Crystal record: RbKAl2Br8 (Cmmm)

This crystal was built from RbKAl2F8 (Cmmm; itself made from RbAlF4 by substitution) by replacing F by Br.

Method
PBEsol: plane-wave DFT (VASP), gave the structure
HSE06+D3(BJ): hybrid DFT (our DFT code), at the PBEsol geometry
SevenNet-0: machine-learned potential, relaxed for itself

Computing times, on virtual CPUs of a shared Intel Xeon (Granite Rapids) server
Method | k-points | One run
PBEsol (VASP) | 4×4×4 | not given
r2SCAN+rVV10 (our DFT code) | 4×4×4 | 2 min on 1 CPU
HSE06+D3(BJ) (our DFT code) | 3×3×2 | 5 min on 4 CPUs
SevenNet-0 | n/a | under 1 s on 1 CPU
One run is the wall time to compute the 12-atom cell from scratch, at fixed geometry with those k-points, plus any analysis of its bands, orbitals and charges, which differs between methods.

A machine-learned potential finds that this structure, once disturbed, distorts and gains at least 184 meV per atom. The formation energy's elemental references include the Br2 molecule.

Structure
data_RbKAl2Br8
_symmetry_space_group_name_H-M 'Cmmm'
_symmetry_Int_Tables_number 65
_cell_length_a 9.673
_cell_length_b 9.674
_cell_length_c 8.142
_cell_angle_alpha 90
_cell_angle_beta 90
_cell_angle_gamma 90
loop_
_atom_site_label
_atom_site_fract_x
_atom_site_fract_y
_atom_site_fract_z
Br1 0.25 0.25 0.3002
Br2 0 0.3262 0
Br3 0.1738 0 0
Al1 0.25 0.25 0
K1 0 0.5 0.5
Rb1 0 0 0.5

Properties
Property | Method and value
Band gap (eV) | PBEsol gives 2.22, HSE06+D3(BJ) gives 3.38
Formation energy (eV/atom) | PBEsol gives −1.374, SevenNet-0 gives −1.356
Volume per atom (Å³) | PBEsol gives 31.75, SevenNet-0 gives 33.74
Harmonic-mean electron mass (m_e) | PBEsol gives 0.328
Harmonic-mean hole mass (m_e) | PBEsol gives 2.41
Highest TO phonon at Γ (cm⁻¹) | SevenNet-0 gives 370

In PBEsol the gap is direct; the valence edge is mainly Br p; the conduction edge is mainly Al s and Br p.

Stability
At 0 K, PBEsol in our DFT code finds it unstable, with imaginary vibration at the zone centre (down to 39i cm⁻¹).